Relaxed structures: Co7NiB8

One point defect at a time was put into Co7NiB8: B vacancy (site 3 of 8); O interstitial. The perfect cell has 32 atoms. Its lattice was held, and the atoms relaxed.

Co7NiB8 (Pm), relaxed in r2SCAN:
{"group": "Pm", "cell": {"a": 5.217, "b": 3.014, "c": 7.738, "beta": 90.36}, "sites": [["B", "1a", 0.462, 0, 0.0642], ["B", "1a", 0.4702, 0, 0.562], ["B", "1a", 0.9681, 0, 0.1907], ["B", "1a", 0.9695, 0, 0.6841], ["B", "1b", 0.0322, 0.5, 0.3128], ["B", "1b", 0.038, 0.5, 0.8091], ["B", "1b", 0.5244, 0.5, 0.9387], ["B", "1b", 0.5344, 0.5, 0.4371], ["Co", "1a", 0.322, 0, 0.3129], ["Co", "1a", 0.3223, 0, 0.812], ["Co", "1a", 0.8226, 0, 0.438], ["Co", "1b", 0.174, 0.5, 0.0616], ["Co", "1b", 0.1821, 0.5, 0.5621], ["Co", "1b", 0.6773, 0.5, 0.1862], ["Co", "1b", 0.6788, 0.5, 0.6899], ["Ni", "1a", 0.8222, 0, 0.9384]]}

Co7NiB8 (Pm), relaxed in r2SCAN+rVV10:
{"group": "Pm", "cell": {"a": 5.203, "b": 3.01, "c": 7.726, "beta": 90.35}, "sites": [["B", "1a", 0.4619, 0, 0.0644], ["B", "1a", 0.47, 0, 0.5622], ["B", "1a", 0.9679, 0, 0.1904], ["B", "1a", 0.9692, 0, 0.684], ["B", "1b", 0.0323, 0.5, 0.313], ["B", "1b", 0.038, 0.5, 0.8094], ["B", "1b", 0.5247, 0.5, 0.9385], ["B", "1b", 0.5345, 0.5, 0.4369], ["Co", "1a", 0.322, 0, 0.3129], ["Co", "1a", 0.3224, 0, 0.8121], ["Co", "1a", 0.8227, 0, 0.438], ["Co", "1b", 0.174, 0.5, 0.0616], ["Co", "1b", 0.182, 0.5, 0.5622], ["Co", "1b", 0.6773, 0.5, 0.1862], ["Co", "1b", 0.6787, 0.5, 0.6899], ["Ni", "1a", 0.8223, 0, 0.9384]]}

A neutral B vacancy (site 3 of 8) in Co7NiB8 (Pm), 32-atom cell, relaxed in r2SCAN:
31
Lattice="-5.2169 3.0136 0.0163 5.2169 3.0136 -0.0163 0.0248 -3.0136 -7.7375" pbc="T T T"
Ni -4.274 0.017 -7.228
Ni 0.943 -0.017 -7.245
B -2.66 1.507 -7.225
B 2.444 1.507 -7.235
B -0.171 -1.507 -6.268
Co -1.676 -0.037 -6.279
Co 3.541 0.037 -6.295
B 0.156 0.021 -5.315
Co -3.495 1.507 -5.316
Co 1.597 1.507 -5.319
B 0.156 2.993 -5.315
B -2.422 0.002 -4.354
B 2.795 -0.002 -4.37
Co -0.875 1.507 -4.375
Co 4.293 1.507 -4.357
Co 0.949 -0.016 -3.387
B -2.736 1.507 -3.381
B 2.436 1.507 -3.412
Co 0.949 3.03 -3.387
B -0.146 1.507 -2.427
Co -1.675 3.008 -2.422
Co 3.542 3.019 -2.439
B -0.159 4.52 -2.419
B 0.173 0.002 -1.469
B 0.173 3.012 -1.469
Co -3.535 1.507 -1.406
Co 1.709 1.507 -1.449
Co -0.931 1.507 -0.483
B -2.413 3.018 -0.474
B 2.804 3.009 -0.491
Co -0.914 4.52 -0.524

A neutral B vacancy (site 3 of 8) in Co7NiB8 (Pm), 32-atom cell, relaxed in PBEsol:
31
Lattice="-5.1763 3.0202 0.0151 5.1763 3.0202 -0.0151 0.0228 -3.0202 -7.7411" pbc="T T T"
Ni -4.245 0.007 -7.228
Ni 0.931 -0.007 -7.243
B -2.654 1.51 -7.229
B 2.432 1.51 -7.231
B -0.172 -1.51 -6.277
Co -1.662 -0.028 -6.288
Co 3.514 0.028 -6.303
B 0.156 0.022 -5.314
Co -3.47 1.51 -5.317
Co 1.597 1.51 -5.316
B 0.156 2.999 -5.314
B -2.403 0.003 -4.361
B 2.773 -0.003 -4.377
Co -0.873 1.51 -4.378
Co 4.261 1.51 -4.367
Co 0.938 -0.015 -3.386
B -2.718 1.51 -3.379
B 2.415 1.51 -3.408
Co 0.938 3.036 -3.386
B -0.149 1.51 -2.434
Co -1.666 3.017 -2.428
Co 3.51 3.023 -2.443
B -0.161 4.53 -2.422
B 0.172 0.001 -1.465
B 0.172 3.019 -1.465
Co -3.504 1.51 -1.405
Co 1.693 1.51 -1.445
Co -0.919 1.51 -0.487
B -2.393 3.025 -0.479
B 2.783 3.015 -0.494
Co -0.906 4.53 -0.523

A neutral B vacancy (site 3 of 8) in Co7NiB8 (Pm), 32-atom cell, relaxed in r2SCAN+rVV10:
31
Lattice="-5.2033 3.0099 0.0158 5.2033 3.0099 -0.0158 0.024 -3.0099 -7.7265" pbc="T T T"
Ni -4.265 0.014 -7.218
Ni 0.939 -0.014 -7.234
B -2.657 1.505 -7.214
B 2.438 1.505 -7.222
B -0.171 -1.505 -6.261
Co -1.671 -0.035 -6.271
Co 3.532 0.035 -6.287
B 0.156 0.022 -5.308
Co -3.487 1.505 -5.309
Co 1.595 1.505 -5.311
B 0.156 2.988 -5.308
B 2.788 -0.002 -4.365
Co -0.874 1.505 -4.369
Co 4.282 1.505 -4.352
B -2.416 0.002 -4.35
Co 0.945 -0.016 -3.382
B -2.731 1.505 -3.375
B 2.429 1.505 -3.405
Co 0.945 3.026 -3.382
B -0.148 1.505 -2.426
Co -1.671 3.005 -2.419
Co 3.532 3.015 -2.435
B -0.16 4.515 -2.417
B 0.174 0.001 -1.465
B 0.174 3.008 -1.465
Co -3.525 1.505 -1.405
Co 1.704 1.505 -1.446
Co -0.927 1.505 -0.482
B -2.406 3.014 -0.475
B 2.797 3.006 -0.491
Co -0.91 4.515 -0.521

A neutral O interstitial in Co7NiB8 (Pm), 32-atom cell, relaxed in r2SCAN:
33
Lattice="-5.2169 3.0136 0.0163 5.2169 3.0136 -0.0163 0.0248 -3.0136 -7.7375" pbc="T T T"
Ni -4.27 -0.022 -7.274
Ni 0.947 0.022 -7.291
B 2.536 1.507 -7.296
B -2.692 1.507 -7.241
Co 3.586 0.009 -6.353
B -0.155 -1.507 -6.312
Co -1.631 -0.009 -6.337
B -0.147 1.507 -6.253
B 0.187 -0.009 -5.355
Co -3.499 1.507 -5.423
Co 1.762 1.507 -5.443
B 0.187 3.023 -5.355
Co 4.168 1.507 -4.474
B -2.472 0.025 -4.409
B 2.745 -0.025 -4.425
Co -1.068 1.507 -4.434
Co 0.804 -0.338 -3.454
Co 0.804 3.352 -3.454
B -2.793 1.507 -3.396
B 2.518 1.507 -3.417
O 1.078 1.507 -3.116
B -0.269 1.507 -2.468
Co 3.534 3.015 -2.46
Co -1.683 3.012 -2.444
B -0.286 4.52 -2.35
B 0.132 -0.066 -1.427
Co -3.515 1.507 -1.414
B 0.132 3.079 -1.427
Co 1.788 1.507 -1.32
Co -0.847 1.507 -0.543
B -2.393 2.999 -0.489
B 2.824 3.028 -0.506
Co -0.92 4.52 -0.452

A neutral O interstitial in Co7NiB8 (Pm), 32-atom cell, relaxed in PBEsol:
33
Lattice="-5.1763 3.0202 0.0151 5.1763 3.0202 -0.0151 0.0228 -3.0202 -7.7411" pbc="T T T"
Ni -4.239 -0.02 -7.276
Ni 0.938 0.02 -7.291
B 2.511 1.51 -7.296
B -2.671 1.51 -7.237
Co 3.555 0.012 -6.356
B -0.154 -1.51 -6.317
Co -1.621 -0.012 -6.34
B -0.152 1.51 -6.268
B 0.189 -0.008 -5.351
Co -3.465 1.51 -5.423
Co 1.738 1.51 -5.439
B 0.189 3.028 -5.351
Co 4.138 1.51 -4.474
B -2.455 0.023 -4.414
B 2.722 -0.023 -4.429
Co -1.045 1.51 -4.445
Co 0.806 -0.328 -3.458
Co 0.806 3.348 -3.458
B -2.764 1.51 -3.399
B 2.496 1.51 -3.414
O 1.066 1.51 -3.098
B -0.284 1.51 -2.477
Co 3.499 3.024 -2.463
Co -1.677 3.016 -2.448
B -0.284 4.53 -2.364
B 0.132 -0.063 -1.432
Co -3.491 1.51 -1.412
B 0.132 3.083 -1.432
Co 1.77 1.51 -1.309
Co -0.843 1.51 -0.546
B -2.373 3.004 -0.492
B 2.804 3.037 -0.507
Co -0.914 4.53 -0.458

A neutral O interstitial in Co7NiB8 (Pm), 32-atom cell, relaxed in r2SCAN+rVV10:
33
Lattice="-5.2033 3.0099 0.0158 5.2033 3.0099 -0.0158 0.024 -3.0099 -7.7265" pbc="T T T"
Ni -4.259 -0.021 -7.264
Ni 0.944 0.021 -7.28
B 2.526 1.505 -7.284
B -2.688 1.505 -7.23
B -0.156 -1.505 -6.306
Co -1.628 -0.009 -6.328
Co 3.576 0.009 -6.343
B -0.148 1.505 -6.247
Co -3.49 1.505 -5.415
Co 1.756 1.505 -5.434
B 0.188 -0.009 -5.345
B 0.188 3.019 -5.345
Co 4.156 1.505 -4.467
B -2.466 0.025 -4.404
B 2.738 -0.025 -4.42
Co -1.062 1.505 -4.429
Co 0.803 -0.337 -3.449
B -2.784 1.505 -3.39
B 2.514 1.505 -3.403
Co 0.803 3.347 -3.449
O 1.073 1.505 -3.12
B -0.269 1.505 -2.464
Co 3.523 3.014 -2.455
Co -1.68 3.006 -2.439
B -0.288 4.515 -2.349
B 0.135 -0.064 -1.426
Co -3.507 1.505 -1.412
B 0.135 3.074 -1.426
Co 1.779 1.505 -1.32
Co -0.846 1.505 -0.54
B -2.386 2.995 -0.491
B 2.817 3.025 -0.507
Co -0.918 4.515 -0.452
